Relaxed structures: Ba2ZrTiN4

Biaxial strain was applied to Ba2ZrTiN4 in the (001) plane. Positive strain is tensile. The atoms and the rest of the lattice relaxed, so that the only stress is the imposed one.

Ba2ZrTiN4 (P4mm), relaxed in LDA (our DFT code):
{"group": "P4mm", "cell": {"a": 4.0, "c": 8.127}, "sites": [["Ba", "1a", 0, 0, 0.9998], ["Ba", "1b", 0.5, 0.5, 0.3178], ["N", "1a", 0, 0, 0.3515], ["N", "1b", 0.5, 0.5, 0.9848], ["N", "2c", 0, 0.5, 0.6953], ["Ti", "1b", 0.5, 0.5, 0.7638], ["Zr", "1a", 0, 0, 0.596]]}

Ba2ZrTiN4 (P4mm), relaxed in LAK (VASP):
{"group": "P4mm", "cell": {"a": 4.105, "c": 8.368}, "sites": [["Ba", "1a", 0, 0, 0.001], ["Ba", "1b", 0.5, 0.5, 0.3196], ["N", "1a", 0, 0, 0.3554], ["N", "1b", 0.5, 0.5, 0.9832], ["N", "2c", 0, 0.5, 0.6927], ["Ti", "1b", 0.5, 0.5, 0.7646], ["Zr", "1a", 0, 0, 0.5951]]}

Ba2ZrTiN4 (P4mm), -1.2% biaxial strain in the (001) plane, relaxed in HSE06 (our DFT code):
{"group": "P4mm", "cell": {"a": 3.998, "c": 8.406}, "sites": [["Ba", "1a", 0, 0, 0.9986], ["Ba", "1b", 0.5, 0.5, 0.3157], ["N", "1a", 0, 0, 0.3578], ["N", "1b", 0.5, 0.5, 0.9801], ["N", "2c", 0, 0.5, 0.6953], ["Ti", "1b", 0.5, 0.5, 0.766], ["Zr", "1a", 0, 0, 0.5956]]}

Ba2ZrTiN4 (P4mm), -1.2% biaxial strain in the (001) plane, relaxed in PBEsol (VASP):
{"group": "P4mm", "cell": {"a": 3.984, "c": 8.325}, "sites": [["Ba", "1a", 0, 0, 0.9981], ["Ba", "1b", 0.5, 0.5, 0.3144], ["N", "1a", 0, 0, 0.3548], ["N", "1b", 0.5, 0.5, 0.9836], ["N", "2c", 0, 0.5, 0.6964], ["Ti", "1b", 0.5, 0.5, 0.7652], ["Zr", "1a", 0, 0, 0.5955]]}

Ba2ZrTiN4 (P4mm), -1.2% biaxial strain in the (001) plane, relaxed in r2SCAN (our DFT code):
{"group": "P4mm", "cell": {"a": 4.016, "c": 8.406}, "sites": [["Ba", "1a", 0, 0, 0.9992], ["Ba", "1b", 0.5, 0.5, 0.3161], ["N", "1a", 0, 0, 0.3568], ["N", "1b", 0.5, 0.5, 0.9813], ["N", "2c", 0, 0.5, 0.695], ["Ti", "1b", 0.5, 0.5, 0.7654], ["Zr", "1a", 0, 0, 0.5956]]}

Ba2ZrTiN4 (P4mm), -1.2% biaxial strain in the (001) plane, relaxed in LDA (our DFT code):
{"group": "P4mm", "cell": {"a": 3.952, "c": 8.248}, "sites": [["Ba", "1a", 0, 0, 0.9984], ["Ba", "1b", 0.5, 0.5, 0.3136], ["N", "1a", 0, 0, 0.3542], ["N", "1b", 0.5, 0.5, 0.9837], ["N", "2c", 0, 0.5, 0.6969], ["Ti", "1b", 0.5, 0.5, 0.7651], ["Zr", "1a", 0, 0, 0.5957]]}

Ba2ZrTiN4 (P4mm), -1.2% biaxial strain in the (001) plane, relaxed in LAK (VASP):
{"group": "P4mm", "cell": {"a": 4.056, "c": 8.494}, "sites": [["Ba", "1a", 0, 0, 0.9992], ["Ba", "1b", 0.5, 0.5, 0.316], ["N", "1a", 0, 0, 0.3582], ["N", "1b", 0.5, 0.5, 0.9818], ["N", "2c", 0, 0.5, 0.6943], ["Ti", "1b", 0.5, 0.5, 0.7655], ["Zr", "1a", 0, 0, 0.5951]]}

Ba2ZrTiN4 (P4mm), +1.2% biaxial strain in the (001) plane, relaxed in HSE06 (our DFT code):
{"group": "P4mm", "cell": {"a": 4.095, "c": 8.176}, "sites": [["Ba", "1a", 0, 0, 0.002], ["Ba", "1b", 0.5, 0.5, 0.323], ["N", "1a", 0, 0, 0.3525], ["N", "1b", 0.5, 0.5, 0.9826], ["N", "2c", 0, 0.5, 0.692], ["Ti", "1b", 0.5, 0.5, 0.7643], ["Zr", "1a", 0, 0, 0.5959]]}

Ba2ZrTiN4 (P4mm), +1.2% biaxial strain in the (001) plane, relaxed in PBEsol (VASP):
{"group": "P4mm", "cell": {"a": 4.081, "c": 8.099}, "sites": [["Ba", "1a", 0, 0, 0.0013], ["Ba", "1b", 0.5, 0.5, 0.3224], ["N", "1a", 0, 0, 0.3499], ["N", "1b", 0.5, 0.5, 0.9858], ["N", "2c", 0, 0.5, 0.6929], ["Ti", "1b", 0.5, 0.5, 0.763], ["Zr", "1a", 0, 0, 0.5962]]}

Ba2ZrTiN4 (P4mm), +1.2% biaxial strain in the (001) plane, relaxed in r2SCAN (our DFT code):
{"group": "P4mm", "cell": {"a": 4.114, "c": 8.18}, "sites": [["Ba", "1a", 0, 0, 0.0024], ["Ba", "1b", 0.5, 0.5, 0.3236], ["N", "1a", 0, 0, 0.3518], ["N", "1b", 0.5, 0.5, 0.9836], ["N", "2c", 0, 0.5, 0.6916], ["Ti", "1b", 0.5, 0.5, 0.7636], ["Zr", "1a", 0, 0, 0.596]]}

Ba2ZrTiN4 (P4mm), +1.2% biaxial strain in the (001) plane, relaxed in LDA (our DFT code):
{"group": "P4mm", "cell": {"a": 4.048, "c": 8.02}, "sites": [["Ba", "1a", 0, 0, 0.0011], ["Ba", "1b", 0.5, 0.5, 0.3219], ["N", "1a", 0, 0, 0.3493], ["N", "1b", 0.5, 0.5, 0.9858], ["N", "2c", 0, 0.5, 0.6935], ["Ti", "1b", 0.5, 0.5, 0.7627], ["Zr", "1a", 0, 0, 0.5965]]}

Ba2ZrTiN4 (P4mm), +1.2% biaxial strain in the (001) plane, relaxed in LAK (VASP):
{"group": "P4mm", "cell": {"a": 4.154, "c": 8.259}, "sites": [["Ba", "1a", 0, 0, 0.0026], ["Ba", "1b", 0.5, 0.5, 0.3232], ["N", "1a", 0, 0, 0.3531], ["N", "1b", 0.5, 0.5, 0.9844], ["N", "2c", 0, 0.5, 0.6911], ["Ti", "1b", 0.5, 0.5, 0.7638], ["Zr", "1a", 0, 0, 0.5953]]}

Ba2ZrTiN4 (P4mm), +2.4% biaxial strain in the (001) plane, relaxed in HSE06 (our DFT code):
{"group": "P4mm", "cell": {"a": 4.143, "c": 8.083}, "sites": [["Ba", "1a", 0, 0, 0.0033], ["Ba", "1b", 0.5, 0.5, 0.3263], ["N", "1a", 0, 0, 0.3506], ["N", "1b", 0.5, 0.5, 0.9836], ["N", "2c", 0, 0.5, 0.6904], ["Ti", "1b", 0.5, 0.5, 0.7637], ["Zr", "1a", 0, 0, 0.5961]]}

Ba2ZrTiN4 (P4mm), +2.4% biaxial strain in the (001) plane, relaxed in PBEsol (VASP):
{"group": "P4mm", "cell": {"a": 4.129, "c": 8.008}, "sites": [["Ba", "1a", 0, 0, 0.0026], ["Ba", "1b", 0.5, 0.5, 0.3257], ["N", "1a", 0, 0, 0.3482], ["N", "1b", 0.5, 0.5, 0.9867], ["N", "2c", 0, 0.5, 0.6912], ["Ti", "1b", 0.5, 0.5, 0.7621], ["Zr", "1a", 0, 0, 0.5967]]}

Ba2ZrTiN4 (P4mm), +2.4% biaxial strain in the (001) plane, relaxed in r2SCAN (our DFT code):
{"group": "P4mm", "cell": {"a": 4.163, "c": 8.09}, "sites": [["Ba", "1a", 0, 0, 0.0036], ["Ba", "1b", 0.5, 0.5, 0.3268], ["N", "1a", 0, 0, 0.3501], ["N", "1b", 0.5, 0.5, 0.9846], ["N", "2c", 0, 0.5, 0.69], ["Ti", "1b", 0.5, 0.5, 0.763], ["Zr", "1a", 0, 0, 0.5963]]}

Ba2ZrTiN4 (P4mm), +2.4% biaxial strain in the (001) plane, relaxed in LDA (our DFT code):
{"group": "P4mm", "cell": {"a": 4.096, "c": 7.93}, "sites": [["Ba", "1a", 0, 0, 0.0022], ["Ba", "1b", 0.5, 0.5, 0.3255], ["N", "1a", 0, 0, 0.3476], ["N", "1b", 0.5, 0.5, 0.9867], ["N", "2c", 0, 0.5, 0.6918], ["Ti", "1b", 0.5, 0.5, 0.7618], ["Zr", "1a", 0, 0, 0.597]]}

Ba2ZrTiN4 (P4mm), +2.4% biaxial strain in the (001) plane, relaxed in LAK (VASP):
{"group": "P4mm", "cell": {"a": 4.204, "c": 8.171}, "sites": [["Ba", "1a", 0, 0, 0.0038], ["Ba", "1b", 0.5, 0.5, 0.3262], ["N", "1a", 0, 0, 0.3513], ["N", "1b", 0.5, 0.5, 0.9854], ["N", "2c", 0, 0.5, 0.6895], ["Ti", "1b", 0.5, 0.5, 0.7633], ["Zr", "1a", 0, 0, 0.5955]]}

Ba2ZrTiN4 (P4mm), +2.4% biaxial strain in the (001) plane, other dimensions held, relaxed in HSE06 (our DFT code):
{"group": "P4mm", "cell": {"a": 4.143, "c": 8.283}, "sites": [["Ba", "1a", 0, 0, 0.0001], ["Ba", "1b", 0.5, 0.5, 0.3247], ["N", "1a", 0, 0, 0.3561], ["N", "1b", 0.5, 0.5, 0.9797], ["N", "2c", 0, 0.5, 0.6915], ["Ti", "1b", 0.5, 0.5, 0.7639], ["Zr", "1a", 0, 0, 0.5969]]}

Ba2ZrTiN4 (P4mm), +2.4% biaxial strain in the (001) plane, other dimensions held, relaxed in PBEsol (VASP):
{"group": "P4mm", "cell": {"a": 4.129, "c": 8.205}, "sites": [["Ba", "1a", 0, 0, 0.9998], ["Ba", "1b", 0.5, 0.5, 0.3233], ["N", "1a", 0, 0, 0.3535], ["N", "1b", 0.5, 0.5, 0.983], ["N", "2c", 0, 0.5, 0.6925], ["Ti", "1b", 0.5, 0.5, 0.7626], ["Zr", "1a", 0, 0, 0.5973]]}

Ba2ZrTiN4 (P4mm), +2.4% biaxial strain in the (001) plane, other dimensions held, relaxed in r2SCAN (our DFT code):
{"group": "P4mm", "cell": {"a": 4.163, "c": 8.285}, "sites": [["Ba", "1a", 0, 0, 0.0007], ["Ba", "1b", 0.5, 0.5, 0.325], ["N", "1a", 0, 0, 0.3553], ["N", "1b", 0.5, 0.5, 0.9809], ["N", "2c", 0, 0.5, 0.6912], ["Ti", "1b", 0.5, 0.5, 0.7632], ["Zr", "1a", 0, 0, 0.597]]}

Ba2ZrTiN4 (P4mm), +2.4% biaxial strain in the (001) plane, other dimensions held, relaxed in LDA (our DFT code):
{"group": "P4mm", "cell": {"a": 4.096, "c": 8.127}, "sites": [["Ba", "1a", 0, 0, 0.9997], ["Ba", "1b", 0.5, 0.5, 0.3226], ["N", "1a", 0, 0, 0.3529], ["N", "1b", 0.5, 0.5, 0.9831], ["N", "2c", 0, 0.5, 0.6931], ["Ti", "1b", 0.5, 0.5, 0.7623], ["Zr", "1a", 0, 0, 0.5976]]}

Ba2ZrTiN4 (P4mm), +2.4% biaxial strain in the (001) plane, other dimensions held, relaxed in LAK (VASP):
{"group": "P4mm", "cell": {"a": 4.204, "c": 8.367}, "sites": [["Ba", "1a", 0, 0, 0.0009], ["Ba", "1b", 0.5, 0.5, 0.3245], ["N", "1a", 0, 0, 0.3567], ["N", "1b", 0.5, 0.5, 0.9814], ["N", "2c", 0, 0.5, 0.6907], ["Ti", "1b", 0.5, 0.5, 0.7631], ["Zr", "1a", 0, 0, 0.5964]]}
